Relaxed structures: WTi2Mo2C5

In WTi2Mo2C5, every Ti atom was replaced by Al, Zr or Ta. Each began in the structure of WTi2Mo2C5, and the atoms and the lattice relaxed within its symmetry.

WAl2Mo2C5 (R3m), relaxed in PBEsol (VASP):
{"group": "R3m", "cell": {"a": 3.027, "c": 37.743}, "sites": [["Al", "3a", 0, 0, 0.2975], ["Al", "3a", 0, 0, 0.9031], ["C", "3a", 0, 0, 0.1999], ["C", "3a", 0, 0, 0.3999], ["C", "3a", 0, 0, 0.6], ["C", "3a", 0, 0, 0.8001], ["C", "3a", 0, 0, 0.9998], ["Mo", "3a", 0, 0, 0.0999], ["Mo", "3a", 0, 0, 0.7002], ["W", "3a", 0, 0, 0.4995]]}

WZr2Mo2C5 (R3m), unstable to distortion according to a learned potential, relaxed in PBEsol (VASP):
{"group": "R3m", "cell": {"a": 3.165, "c": 38.415}, "sites": [["C", "3a", 0, 0, 0.006], ["C", "3a", 0, 0, 0.1939], ["C", "3a", 0, 0, 0.4024], ["C", "3a", 0, 0, 0.6], ["C", "3a", 0, 0, 0.798], ["Mo", "3a", 0, 0, 0.0999], ["Mo", "3a", 0, 0, 0.7033], ["W", "3a", 0, 0, 0.4963], ["Zr", "3a", 0, 0, 0.3025], ["Zr", "3a", 0, 0, 0.8977]]}

WTa2Mo2C5 (R3m), unstable to distortion according to a learned potential, relaxed in PBEsol (VASP):
{"group": "R3m", "cell": {"a": 3.096, "c": 38.008}, "sites": [["C", "3a", 0, 0, 0.0015], ["C", "3a", 0, 0, 0.1983], ["C", "3a", 0, 0, 0.4006], ["C", "3a", 0, 0, 0.6001], ["C", "3a", 0, 0, 0.7998], ["Mo", "3a", 0, 0, 0.1], ["Mo", "3a", 0, 0, 0.6999], ["Ta", "3a", 0, 0, 0.3013], ["Ta", "3a", 0, 0, 0.8989], ["W", "3a", 0, 0, 0.4996]]}

WZr2Mo2C5 (R3m), held on the lattice of WTi2Mo2C5, relaxed in r2SCAN (VASP):
{"group": "R3m", "cell": {"a": 3.065, "c": 37.941}, "sites": [["C", "3a", 0, 0, 0.2017], ["C", "3a", 0, 0, 0.3999], ["C", "3a", 0, 0, 0.598], ["C", "3a", 0, 0, 0.8054], ["C", "3a", 0, 0, 0.9947], ["Mo", "3a", 0, 0, 0.2973], ["Mo", "3a", 0, 0, 0.9001], ["W", "3a", 0, 0, 0.503], ["Zr", "3a", 0, 0, 0.102], ["Zr", "3a", 0, 0, 0.6978]]}

WZr2Mo2C5 (R3m), held on the lattice of WTi2Mo2C5, relaxed in PBEsol (VASP):
{"group": "R3m", "cell": {"a": 3.043, "c": 37.661}, "sites": [["C", "3a", 0, 0, 0.2019], ["C", "3a", 0, 0, 0.3999], ["C", "3a", 0, 0, 0.5981], ["C", "3a", 0, 0, 0.8053], ["C", "3a", 0, 0, 0.9947], ["Mo", "3a", 0, 0, 0.2973], ["Mo", "3a", 0, 0, 0.9001], ["W", "3a", 0, 0, 0.503], ["Zr", "3a", 0, 0, 0.102], ["Zr", "3a", 0, 0, 0.6978]]}
